Relaxed structures: AgSb2AlTe5

In AgSb2AlTe5, one Al atom in 4 was replaced by Zn, Ge or Sn. All runs used one cell of 36 atoms, in which the atoms and the lattice relaxed.

AgSb2AlTe5 (P3m1), relaxed in rev-vdW-DF2 (VASP):
{"group": "P3m1", "cell": {"a": 4.214, "c": 16.865}, "sites": [["Ag", "1b", "1/3", "2/3", 0.1019], ["Al", "1c", "2/3", "1/3", 0.9051], ["Sb", "1a", 0, 0, 0.3118], ["Sb", "1a", 0, 0, 0.6821], ["Te", "1a", 0, 0, 0.9951], ["Te", "1b", "1/3", "2/3", 0.4183], ["Te", "1b", "1/3", "2/3", 0.8102], ["Te", "1c", "2/3", "1/3", 0.1966], ["Te", "1c", "2/3", "1/3", 0.5789]]}

Zn substituting for Al in AgSb2AlTe5 (P3m1), 1 in 4, relaxed in r2SCAN+rVV10 (VASP):
{"group": "P3m1", "cell": {"a": 8.383, "c": 17.083}, "sites": [["Ag", "1b", "1/3", "2/3", 0.8992], ["Ag", "3d", 0.3333, 0.1667, 0.8984], ["Al", "3d", 0.5008, 0.0015, 0.0964], ["Sb", "1c", "2/3", "1/3", 0.3027], ["Sb", "1c", "2/3", "1/3", 0.6924], ["Sb", "3d", 0.1668, 0.3336, 0.6918], ["Sb", "3d", 0.1675, 0.3351, 0.316], ["Te", "1a", 0, 0, 0.4157], ["Te", "1a", 0, 0, 0.8063], ["Te", "1b", "1/3", "2/3", 0.19], ["Te", "1b", "1/3", "2/3", 0.5889], ["Te", "1c", "2/3", "1/3", 0.0071], ["Te", "3d", 0.0002, 0.5001, 0.805], ["Te", "3d", 0.1703, 0.3406, 0.0081], ["Te", "3d", 0.3335, 0.1667, 0.5883], ["Te", "3d", 0.3368, 0.1684, 0.1889], ["Te", "3d", 0.5012, 0.0023, 0.4131], ["Zn", "1a", 0, 0, 0.0793]]}

Zn substituting for Al in AgSb2AlTe5 (P3m1), 1 in 4, relaxed in rev-vdW-DF2 (VASP):
{"group": "P3m1", "cell": {"a": 8.428, "c": 16.855}, "sites": [["Ag", "1b", "1/3", "2/3", 0.9], ["Ag", "3d", 0.3329, 0.1664, 0.8986], ["Al", "3d", 0.5004, 0.0009, 0.0964], ["Sb", "1c", "2/3", "1/3", 0.3078], ["Sb", "1c", "2/3", "1/3", 0.6898], ["Sb", "3d", 0.1669, 0.3338, 0.6887], ["Sb", "3d", 0.1671, 0.3343, 0.3186], ["Te", "1a", 0, 0, 0.4214], ["Te", "1a", 0, 0, 0.8047], ["Te", "1b", "1/3", "2/3", 0.1912], ["Te", "1b", "1/3", "2/3", 0.5826], ["Te", "1c", "2/3", "1/3", 0.005], ["Te", "3d", 0.0004, 0.5002, 0.8041], ["Te", "3d", 0.1695, 0.339, 0.0058], ["Te", "3d", 0.3337, 0.1669, 0.5825], ["Te", "3d", 0.336, 0.168, 0.1903], ["Te", "3d", 0.5012, 0.0024, 0.4191], ["Zn", "1a", 0, 0, 0.0853]]}

Ge substituting for Al in AgSb2AlTe5 (P3m1), 1 in 4, relaxed in r2SCAN+rVV10 (VASP):
{"group": "P3m1", "cell": {"a": 8.393, "c": 17.13}, "sites": [["Ag", "1b", "1/3", "2/3", 0.8973], ["Ag", "3d", 0.3339, 0.1669, 0.8979], ["Al", "3d", 0.5003, 0.0006, 0.0954], ["Ge", "1a", 0, 0, 0.09], ["Sb", "1c", "2/3", "1/3", 0.306], ["Sb", "1c", "2/3", "1/3", 0.6908], ["Sb", "3d", 0.1666, 0.3332, 0.6918], ["Sb", "3d", 0.1675, 0.3351, 0.3159], ["Te", "1a", 0, 0, 0.415], ["Te", "1a", 0, 0, 0.8057], ["Te", "1b", "1/3", "2/3", 0.1888], ["Te", "1b", "1/3", "2/3", 0.5892], ["Te", "1c", "2/3", "1/3", 0.0073], ["Te", "3d", 0.1721, 0.3443, 0.0054], ["Te", "3d", 0.3321, 0.166, 0.5883], ["Te", "3d", 0.3423, 0.1711, 0.1899], ["Te", "3d", 0.5002, 0.0004, 0.4141], ["Te", "3d", 0.5005, 0.001, 0.8045]]}

Ge substituting for Al in AgSb2AlTe5 (P3m1), 1 in 4, relaxed in rev-vdW-DF2 (VASP):
{"group": "P3m1", "cell": {"a": 8.447, "c": 16.874}, "sites": [["Ag", "1b", "1/3", "2/3", 0.8968], ["Ag", "3d", 0.3332, 0.1666, 0.8983], ["Al", "3d", 0.5001, 0.0002, 0.0956], ["Ge", "1a", 0, 0, 0.0921], ["Sb", "1c", "2/3", "1/3", 0.3132], ["Sb", "1c", "2/3", "1/3", 0.687], ["Sb", "3d", 0.1666, 0.3332, 0.6888], ["Sb", "3d", 0.1672, 0.3343, 0.3185], ["Te", "1a", 0, 0, 0.4208], ["Te", "1a", 0, 0, 0.8044], ["Te", "1b", "1/3", "2/3", 0.1902], ["Te", "1b", "1/3", "2/3", 0.5833], ["Te", "1c", "2/3", "1/3", 0.0051], ["Te", "3d", 0.0004, 0.5002, 0.4208], ["Te", "3d", 0.1721, 0.3442, 0.0031], ["Te", "3d", 0.3315, 0.1658, 0.5822], ["Te", "3d", 0.3419, 0.171, 0.1916], ["Te", "3d", 0.5008, 0.0016, 0.8033]]}

Sn substituting for Al in AgSb2AlTe5 (P3m1), 1 in 4, relaxed in r2SCAN+rVV10 (VASP):
{"group": "P3m1", "cell": {"a": 8.457, "c": 17.026}, "sites": [["Ag", "1b", "1/3", "2/3", 0.892], ["Ag", "3d", 0.3349, 0.1674, 0.8966], ["Al", "3d", 0, 0.5, 0.0953], ["Sb", "1c", "2/3", "1/3", 0.3121], ["Sb", "1c", "2/3", "1/3", 0.6879], ["Sb", "3d", 0.1661, 0.3323, 0.6914], ["Sb", "3d", 0.1679, 0.3358, 0.3177], ["Sn", "1a", 0, 0, 0.0903], ["Te", "1a", 0, 0, 0.4161], ["Te", "1a", 0, 0, 0.8064], ["Te", "1b", "1/3", "2/3", 0.1894], ["Te", "1b", "1/3", "2/3", 0.5904], ["Te", "1c", "2/3", "1/3", 0.0071], ["Te", "3d", 0.0032, 0.5016, 0.4169], ["Te", "3d", 0.177, 0.354, 0.0022], ["Te", "3d", 0.3309, 0.1654, 0.5872], ["Te", "3d", 0.3493, 0.1746, 0.1925], ["Te", "3d", 0.5015, 0.0031, 0.8029]]}

Sn substituting for Al in AgSb2AlTe5 (P3m1), 1 in 4, relaxed in rev-vdW-DF2 (VASP):
{"group": "P3m1", "cell": {"a": 8.511, "c": 16.774}, "sites": [["Ag", "1b", "1/3", "2/3", 0.8909], ["Ag", "3d", 0.3342, 0.1671, 0.8974], ["Al", "3d", 0.0001, 0.5, 0.0957], ["Sb", "1c", "2/3", "1/3", 0.3198], ["Sb", "1c", "2/3", "1/3", 0.6838], ["Sb", "3d", 0.1661, 0.3322, 0.6885], ["Sb", "3d", 0.1677, 0.3353, 0.3204], ["Sn", "1a", 0, 0, 0.0919], ["Te", "1a", 0, 0, 0.4216], ["Te", "1a", 0, 0, 0.8052], ["Te", "1b", "1/3", "2/3", 0.1907], ["Te", "1b", "1/3", "2/3", 0.5847], ["Te", "1c", "2/3", "1/3", 0.0048], ["Te", "3d", 0.0039, 0.5019, 0.4238], ["Te", "3d", 0.1768, 0.3537, 0.9997], ["Te", "3d", 0.3301, 0.1651, 0.5808], ["Te", "3d", 0.3494, 0.1747, 0.1943], ["Te", "3d", 0.502, 0.004, 0.8017]]}
